Relaxed structures: Au2HgSiS3Se

In Au2HgSiS3Se, every Hg atom was replaced by Mg, Zn or Cd. Each began in the structure of Au2HgSiS3Se, and the atoms and the lattice relaxed within its symmetry.

Au2HgSiS3Se (Cm), relaxed in r2SCAN (VASP):
{"group": "Cm", "cell": {"a": 8.663, "b": 7.678, "c": 7.135, "beta": 126.16}, "sites": [["Au", "4b", 0.393, 0.3036, 0.9742], ["Hg", "2a", 0.1002, 0, 0.4829], ["S", "2a", 0.3352, 0.5, 0.6799], ["S", "4b", 0.3837, 0.2254, 0.2808], ["Se", "2a", 0.4652, 0, 0.7625], ["Si", "2a", 0.0294, 0.5, 0.4926]]}

Au2HgSiS3Se (Cm), relaxed in HSE06 (VASP):
{"group": "Cm", "cell": {"a": 8.914, "b": 7.602, "c": 7.219, "beta": 125.53}, "sites": [["Au", "4b", 0.3859, 0.3032, 0.9723], ["Hg", "2a", 0.1096, 0, 0.4767], ["S", "2a", 0.3234, 0.5, 0.6788], ["S", "4b", 0.3946, 0.2292, 0.2897], ["Se", "2a", 0.4596, 0, 0.7537], ["Si", "2a", 0.0299, 0.5, 0.4947]]}

Au2MgSiS3Se (Cm), relaxed in PBEsol (VASP):
{"group": "Cm", "cell": {"a": 7.983, "b": 7.994, "c": 6.642, "beta": 126.73}, "sites": [["Au", "4b", 0.0476, 0.1976, 0.0036], ["Mg", "2a", 0.4132, 0, 0.4386], ["S", "2a", 0.3255, 0.5, 0.6804], ["S", "4b", 0.3979, 0.2827, 0.267], ["Se", "2a", 0.3353, 0, 0.7664], ["Si", "2a", 0.4792, 0.5, 0.5011]]}

Au2ZnSiS3Se (Cm), relaxed in PBEsol (VASP) (doubtful: it relaxed to a cell whose proportions differ from the given one's by over 8%):
{"group": "Cm", "cell": {"a": 8.191, "b": 7.547, "c": 6.656, "beta": 125.52}, "sites": [["Au", "4b", 0.4363, 0.2982, 0.993], ["S", "2a", 0.1675, 0, 0.3135], ["S", "4b", 0.0943, 0.2295, 0.7249], ["Se", "2a", 0.1698, 0.5, 0.2486], ["Si", "2a", 0.016, 0, 0.4864], ["Zn", "2a", 0.1413, 0.5, 0.5878]]}

Au2CdSiS3Se (Cm), relaxed in PBEsol (VASP):
{"group": "Cm", "cell": {"a": 8.131, "b": 8.002, "c": 6.693, "beta": 127.05}, "sites": [["Au", "4b", 0.446, 0.3005, 0.0029], ["Cd", "2a", 0.0966, 0.5, 0.5513], ["S", "2a", 0.17, 0, 0.3172], ["S", "4b", 0.1012, 0.2146, 0.7375], ["Se", "2a", 0.1708, 0.5, 0.223], ["Si", "2a", 0.024, 0, 0.4999]]}

Au2CdSiS3Se (Cm), relaxed in HSE06 (VASP):
{"group": "Cm", "cell": {"a": 8.157, "b": 7.86, "c": 7.034, "beta": 124.4}, "sites": [["Au", "4b", 0.4171, 0.3003, 0.9799], ["Cd", "2a", 0.0576, 0, 0.4856], ["S", "2a", 0.3477, 0.5, 0.6886], ["S", "4b", 0.3868, 0.2189, 0.277], ["Se", "2a", 0.4444, 0, 0.7502], ["Si", "2a", 0.0259, 0.5, 0.4897]]}
